Tetragonal Ca2PdIn8 from first principles

The starting structure is a calculated one from the Alexandria database (agm003534536).

The geometry is from PBEsol (our DFT code, 420 eV cutoff) under symmetry constraints. Values from the machine-learned potential PET-MAD-S 1.6 and r2SCAN (our DFT code) follow a separate relaxation.

Computing times, on virtual CPUs of a shared AMD EPYC server
Method | k-points | One run
PBEsol (our DFT code) | 6×6×3 | 34 s on 1 CPU
r2SCAN (our DFT code) | 6×6×3 | 31 s on 1 CPU
OFR2 (VASP) | 6×6×3 | not given
HSE06 (our DFT code) | 6×6×3 | 48 s on 6 CPUs
HSE03 (our DFT code) | 6×6×3 | 42 s on 6 CPUs
PET-MAD-S 1.6 | n/a | under 1 s on 1 CPU
One run is the wall time to compute the 11-atom cell from scratch, at fixed geometry with those k-points, plus any analysis of its bands, orbitals and charges, which differs between methods.

The density of states is a broadened average over interpolated bands, and can be 20% or more from the value at the Fermi level itself. The k-mesh alone can make changes of about 3% in the density of states, so its trend here is hardly resolved.

The crystal is tetragonal (P4/mmm). Its primitive cell in POSCAR format:
Ca2PdIn8
1.0
-0.0001 -4.6669 0
4.6669 0.0001 0
0 0 12.0088
Ca Pd In
2 1 8
Direct
0 0 0.3098
0 0 0.6902
0 0 0
0.5 0 0.5
0 0.5 0.5
0.5 0.5 0.3089
0.5 0.5 0.6911
0.5 0 0.1253
0.5 0 0.8747
0 0.5 0.1253
0 0.5 0.8747

Property | PBEsol | PET-MAD-S 1.6 | r2SCAN
Formation energy (eV/atom) | −0.397 | −0.439 | −0.444
Bulk modulus (GPa) | 52 | 47 | 51
Density of states within 0.4 eV of E_F (states/eV per atom) | 0.43 | n/a | 0.42
Shear modulus (GPa) | 26 | 25 | 25

At 0 K, PBEsol finds no imaginary vibration at the zone centre, though PET-MAD-S 1.6 finds a vibration that is very soft or unstable.